Crystal record: CuCdZnO3 (P3m1)

This crystal was derived from MgCdZnO3 (P3m1; itself made from ZnO by substitution) by replacing Mg by Cu.

PBEsol: plane-wave DFT (VASP), gave the structure
SevenNet-l3i5: machine-learned potential, relaxed for itself

Computing times, on virtual CPUs of a shared server
Method | k-points | One run
PBEsol (VASP) | 12×12×2 | 4.6 min on 6 CPUs
SevenNet-l3i5 | n/a | 1.3 s on 1 CPU
One run is the wall time to compute the 12-atom cell from scratch, at fixed geometry with those k-points, plus any analysis of its bands, orbitals and charges, which differs between methods.

The density of states is a broadened average over interpolated bands, and can be 20% or more from the value at the Fermi level itself. PBEsol often misses the gap of magnetic compounds like this one. The spins were started parallel, and another order may lie lower.

data_CuCdZnO3
_symmetry_space_group_name_H-M 'P3m1'
_symmetry_Int_Tables_number 156
_cell_length_a 3.299
_cell_length_b 3.299
_cell_length_c 16.451
_cell_angle_alpha 90
_cell_angle_beta 90
_cell_angle_gamma 120
loop_
_atom_site_label
_atom_site_fract_x
_atom_site_fract_y
_atom_site_fract_z
O1 0 0 0.7012
O2 0.3333 0.6667 0.8513
O3 0 0 0.3968
O4 0.3333 0.6667 0.551
O5 0 0 0.0467
O6 0.3333 0.6667 0.2025
Cu1 0 0 0.8206
Cu2 0.3333 0.6667 0.6698
Zn1 0 0 0.5145
Zn2 0 0 0.1642
Cd1 0.3333 0.6667 0.9853
Cd2 0.3333 0.6667 0.3354

At 0 K, SevenNet-l3i5 finds no imaginary vibration in a supercell of 48 atoms.

Property | PBEsol | SevenNet-l3i5
Formation energy (eV/atom) | −0.934 | −0.902
Spin moment per atom (μB) | 0.08 | n/a
Volume per atom (Å³) | 12.92 | 13.64
Bulk modulus (GPa) | n/a | 113
Density of states within 0.4 eV of E_F (states/eV per atom) | 0.42 | n/a

It has no band gap in PBEsol, and the states at the Fermi level are mainly Cu d and O p.